Relaxed structures: CdS

Hydrostatic pressure was applied to CdS. The atoms and the lattice relaxed at each pressure.

CdS (F-43m), at 8 GPa, relaxed in PBEsol (VASP):
{"group": "F-43m", "cell": {"a": 5.637}, "sites": [["Cd", "4a", 0, 0, 0], ["S", "4d", 0.25, 0.25, 0.75]]}
